Relaxed structures: Sr2HgPBi

In Sr2HgPBi, one Bi atom in 6 was replaced by As or Sn. All runs used one cell of 30 atoms, in which the atoms and the lattice relaxed.

Sr2HgPBi (P-1), relaxed in r2SCAN:
{"group": "P-1", "cell": {"a": 4.587, "b": 7.971, "c": 9.425, "alpha": 73.37, "beta": 89.99, "gamma": 89.99}, "sites": [["Bi", "2i", 0.25, 0.2816, 0.3027], ["Hg", "2i", 0.25, 0.4877, 0.7405], ["P", "2i", 0.25, 0.1653, 0.8236], ["Sr", "2i", 0.25, 0.8097, 0.3924], ["Sr", "2i", 0.2501, 0.7855, 0.9727]]}

Sr2HgPBi (P-1), relaxed in PBEsol:
{"group": "P-1", "cell": {"a": 4.541, "b": 7.838, "c": 9.274, "alpha": 73.99, "beta": 89.99, "gamma": 89.99}, "sites": [["Bi", "2i", 0.2501, 0.283, 0.3028], ["Hg", "2i", 0.2499, 0.4838, 0.7383], ["P", "2i", 0.2499, 0.159, 0.8241], ["Sr", "2i", 0.25, 0.8095, 0.3934], ["Sr", "2i", 0.2501, 0.7813, 0.9749]]}

Sr2HgPBi (P-1), relaxed in HSEsol:
{"group": "P-1", "cell": {"a": 4.533, "b": 7.88, "c": 9.304, "alpha": 73.71, "beta": 89.98, "gamma": 89.93}, "sites": [["Bi", "2i", 0.2503, 0.2846, 0.3026], ["Hg", "2i", 0.2499, 0.4861, 0.7388], ["P", "2i", 0.2502, 0.1635, 0.8236], ["Sr", "2i", 0.2498, 0.8129, 0.3923], ["Sr", "2i", 0.25, 0.7852, 0.9729]]}

Sr2HgPBi (P-1), relaxed in HSE06:
{"group": "P-1", "cell": {"a": 4.573, "b": 8.011, "c": 9.434, "alpha": 73.4, "beta": 89.98, "gamma": 89.94}, "sites": [["Bi", "2i", 0.2503, 0.2822, 0.3029], ["Hg", "2i", 0.2499, 0.4885, 0.7406], ["P", "2i", 0.2501, 0.1673, 0.8232], ["Sr", "2i", 0.2499, 0.814, 0.391], ["Sr", "2i", 0.2501, 0.7896, 0.9716]]}

As substituting for Bi in Sr2HgPBi (P-1), 1 in 6, relaxed in r2SCAN:
30
Lattice="-7.9418 -4.5513 0.017 -2.6757 -4.5502 8.9944 -7.9398 9.0992 0.0175" pbc="T T T"
Sr -9.698 1.134 0.307
Sr -1.764 1.104 0.313
Sr -9.729 5.728 0.282
P -7.03 -3.396 1.627
P -7.027 1.104 1.607
P -7.118 5.694 1.603
Hg -4.675 -3.188 2.343
Hg -4.689 0.835 2.335
Hg -12.719 1.218 2.379
Bi -11.088 -1.18 2.733
As -3 -1.148 2.75
Bi -10.962 3.465 2.731
Sr -7.618 -1.134 3.547
Sr -15.571 3.415 3.547
Sr -7.405 3.395 3.549
Sr -3.121 -3.382 5.431
Sr -11.116 -3.449 5.454
Sr -11.085 1.144 5.478
Bi -7.624 -3.423 6.262
Bi -15.493 1.136 6.289
Bi -7.591 1.146 6.287
Hg -5.89 -1.151 6.646
Hg -13.781 3.441 6.646
Hg -13.769 -1.156 6.703
P -11.501 -5.707 7.431
P -11.429 -1.145 7.441
P -11.446 3.439 7.431
Sr -8.873 -5.704 8.701
Sr -16.748 -1.126 8.793
Sr -8.799 -1.141 8.787

As substituting for Bi in Sr2HgPBi (P-1), 1 in 6, relaxed in PBEsol:
30
Lattice="-7.8143 -4.5042 -0.0238 -2.5866 -4.5036 8.8681 -7.8129 9.006 -0.0236" pbc="T T T"
Sr -9.568 1.124 0.239
Sr -9.602 5.677 0.21
Sr -1.758 1.083 0.291
P -6.953 1.093 1.542
P -7.044 5.633 1.537
P -6.951 -3.362 1.56
Hg -4.619 -3.176 2.308
Hg -4.634 0.857 2.3
Hg -12.545 1.201 2.31
Bi -10.783 3.424 2.643
Bi -10.907 -1.161 2.651
As -2.969 -1.134 2.705
Sr -15.312 3.383 3.424
Sr -7.468 -1.123 3.473
Sr -7.271 3.357 3.471
Sr -10.912 -3.424 5.322
Sr -3.037 -3.337 5.337
Sr -10.875 1.132 5.346
Bi -7.462 -3.391 6.141
Bi -15.196 1.128 6.123
Bi -7.427 1.134 6.169
Hg -13.478 -1.142 6.529
Hg -5.73 -1.144 6.527
Hg -13.484 3.41 6.461
P -11.236 -5.651 7.295
P -11.161 -1.134 7.293
P -11.175 3.407 7.279
Sr -8.653 -5.645 8.567
Sr -16.406 -1.115 8.613
Sr -8.589 -1.13 8.648

As substituting for Bi in Sr2HgPBi (P-1), 1 in 6, relaxed in HSEsol:
30
Lattice="-7.8529 -4.5015 -0.0111 -2.6157 -4.4977 8.89 -7.844 8.9874 -0.0106" pbc="T T T"
Sr -9.617 5.656 0.243
Sr -9.587 1.116 0.269
Sr -1.741 1.088 0.305
P -6.959 -3.357 1.582
P -6.956 1.087 1.564
P -7.043 5.624 1.557
Hg -4.63 -3.167 2.318
Hg -4.642 0.845 2.309
Hg -12.584 1.186 2.325
Bi -10.97 -1.17 2.671
As -2.99 -1.137 2.714
Bi -10.851 3.413 2.663
Sr -7.532 -1.124 3.485
Sr -15.396 3.37 3.451
Sr -7.33 3.351 3.483
Sr -10.951 -3.418 5.36
Sr -3.04 -3.341 5.362
Sr -10.912 1.123 5.383
Bi -7.496 -3.389 6.168
Bi -15.267 1.121 6.164
Bi -7.458 1.13 6.195
Hg -13.577 3.396 6.508
Hg -13.574 -1.146 6.568
Hg -5.788 -1.145 6.552
P -11.334 -5.648 7.316
P -11.26 -1.139 7.32
P -11.271 3.393 7.309
Sr -8.74 -5.64 8.58
Sr -16.522 -1.121 8.64
Sr -8.67 -1.133 8.661

As substituting for Bi in Sr2HgPBi (P-1), 1 in 6, relaxed in HSE06:
30
Lattice="-7.9936 -4.5366 0.0113 -2.6876 -4.5338 9.0076 -7.9861 9.0601 0.0112" pbc="T T T"
Sr -9.728 1.126 0.311
Sr -1.744 1.103 0.32
Sr -9.758 5.698 0.288
P -7.063 -3.384 1.625
P -7.055 1.096 1.605
P -7.144 5.67 1.602
Hg -4.703 -3.184 2.343
Hg -4.709 0.845 2.333
Hg -12.791 1.198 2.368
Bi -11.15 -1.18 2.733
Bi -11.037 3.442 2.729
As -3.033 -1.147 2.754
Sr -7.679 -1.131 3.537
Sr -15.687 3.398 3.529
Sr -7.482 3.377 3.536
Sr -3.108 -3.372 5.45
Sr -11.152 -3.439 5.467
Sr -11.118 1.134 5.492
Bi -7.664 -3.412 6.264
Bi -15.583 1.125 6.282
Bi -7.628 1.14 6.29
Hg -13.858 -1.156 6.707
Hg -5.929 -1.149 6.667
Hg -13.87 3.42 6.653
P -11.584 -5.69 7.432
P -11.513 -1.146 7.442
P -11.53 3.419 7.433
Sr -8.954 -5.685 8.698
Sr -16.878 -1.129 8.783
Sr -8.881 -1.141 8.782

Sn substituting for Bi in Sr2HgPBi (P-1), 1 in 6, relaxed in r2SCAN:
30
Lattice="-8.0155 -4.5218 0.0389 -2.7243 -4.5221 9.1113 -8.014 9.0409 0.0375" pbc="T T T"
Sr -9.793 1.13 0.332
Sr -1.78 1.105 0.278
Sr -9.808 5.672 0.29
P -7.139 -3.394 1.634
P -7.142 1.148 1.638
P -7.168 5.652 1.625
Hg -4.799 -3.143 2.392
Hg -4.804 0.851 2.389
Hg -12.849 1.123 2.412
Bi -11.161 -1.178 2.806
Sn -2.953 -1.134 2.799
Bi -11.146 3.428 2.795
Sr -7.622 -1.129 3.593
Sr -15.555 3.401 3.643
Sr -7.558 3.383 3.603
Sr -3.172 -3.367 5.54
Sr -11.219 -3.42 5.588
Sr -11.191 1.122 5.569
Bi -7.692 -3.391 6.367
Bi -15.672 1.133 6.408
Bi -7.683 1.134 6.376
Hg -13.929 -1.132 6.818
Hg -5.932 -1.133 6.756
Hg -13.924 3.415 6.815
P -11.569 3.388 7.525
P -11.62 -5.659 7.581
P -11.586 -1.139 7.555
Sr -8.965 -5.651 8.864
Sr -16.944 -1.119 8.932
Sr -8.932 -1.143 8.893

Sn substituting for Bi in Sr2HgPBi (P-1), 1 in 6, relaxed in PBEsol:
30
Lattice="-7.8778 -4.477 0.0059 -2.6419 -4.4751 8.9869 -7.8723 8.9443 0.0056" pbc="T T T"
Sr -9.663 5.61 0.231
Sr -9.652 1.114 0.274
Sr -1.777 1.092 0.252
P -7.053 -3.358 1.579
P -7.054 1.135 1.582
P -7.081 5.594 1.571
Hg -12.646 1.109 2.349
Hg -4.733 -3.129 2.36
Hg -4.738 0.859 2.357
Bi -10.968 -1.174 2.731
Bi -10.947 3.391 2.72
Sn -2.893 -1.124 2.754
Sr -7.481 -1.118 3.523
Sr -7.409 3.346 3.533
Sr -15.266 3.364 3.542
Sr -3.094 -3.331 5.45
Sr -10.979 1.106 5.446
Sr -11 -3.391 5.465
Bi -7.53 -3.356 6.256
Bi -15.367 1.118 6.263
Bi -7.523 1.123 6.266
Hg -5.771 -1.119 6.621
Hg -13.63 -1.127 6.659
Hg -13.624 3.377 6.659
P -11.349 -5.605 7.447
P -11.311 -1.133 7.421
P -11.291 3.349 7.39
Sr -8.747 -5.593 8.736
Sr -16.587 -1.109 8.774
Sr -8.713 -1.133 8.767

Sn substituting for Bi in Sr2HgPBi (P-1), 1 in 6, relaxed in HSE06:
30
Lattice="-8.0659 -4.5103 0.0292 -2.7337 -4.5049 9.1283 -8.0542 8.9999 0.0306" pbc="T T T"
Sr -9.823 1.119 0.331
Sr -1.762 1.1 0.284
Sr -9.829 5.645 0.291
P -7.171 -3.391 1.63
P -7.175 1.128 1.636
P -7.189 5.619 1.626
Hg -4.828 -3.124 2.383
Hg -4.83 0.874 2.39
Hg -12.913 1.131 2.397
Bi -11.223 -1.179 2.801
Sn -2.97 -1.127 2.802
Bi -11.196 3.412 2.794
Sr -7.687 -1.132 3.579
Sr -15.671 3.376 3.621
Sr -7.618 3.364 3.591
Sr -11.252 -3.413 5.599
Sr -3.163 -3.351 5.559
Sr -11.221 1.112 5.581
Bi -7.728 -3.387 6.374
Bi -15.753 1.112 6.405
Bi -7.715 1.12 6.383
Hg -14.008 -1.152 6.823
Hg -5.963 -1.146 6.771
Hg -14.003 3.374 6.82
P -11.641 3.373 7.524
P -11.697 -5.64 7.582
P -11.66 -1.137 7.556
Sr -9.041 -5.636 8.867
Sr -17.069 -1.127 8.923
Sr -9.006 -1.147 8.897
